Relaxed structures: FeIr7

In FeIr7, one Fe atom in 4 was replaced by Co or Ru. All runs used one cell of 32 atoms, in which the atoms and the lattice relaxed.

Co substituting for Fe in FeIr7 (I4/mmm), 1 in 4, spin-polarized, relaxed in PBEsol:
{"group": "I4/mmm", "cell": {"a": 7.602, "c": 15.215}, "sites": [["Co", "2a", 0, 0, 0], ["Fe", "2b", 0, 0, 0.5], ["Fe", "4d", 0, 0.5, 0.25], ["Ir", "4c", 0, 0.5, 0], ["Ir", "4e", 0, 0, 0.2499], ["Ir", "8f", 0.25, 0.25, 0.25], ["Ir", "8h", 0.2498, 0.2498, 0], ["Ir", "16n", 0, 0.2498, 0.125], ["Ir", "16n", 0, 0.25, 0.3751]]}

Ru substituting for Fe in FeIr7 (I4/mmm), 1 in 4, spin-polarized, relaxed in PBEsol:
{"group": "I4/mmm", "cell": {"a": 7.616, "c": 15.237}, "sites": [["Fe", "2b", 0, 0, 0.5], ["Fe", "4d", 0, 0.5, 0.25], ["Ir", "4c", 0, 0.5, 0], ["Ir", "4e", 0, 0, 0.2503], ["Ir", "8f", 0.25, 0.25, 0.25], ["Ir", "8h", 0.2497, 0.2497, 0.5], ["Ir", "16n", 0, 0.25, 0.1254], ["Ir", "16n", 0, 0.2502, 0.3753], ["Ru", "2a", 0, 0, 0]]}
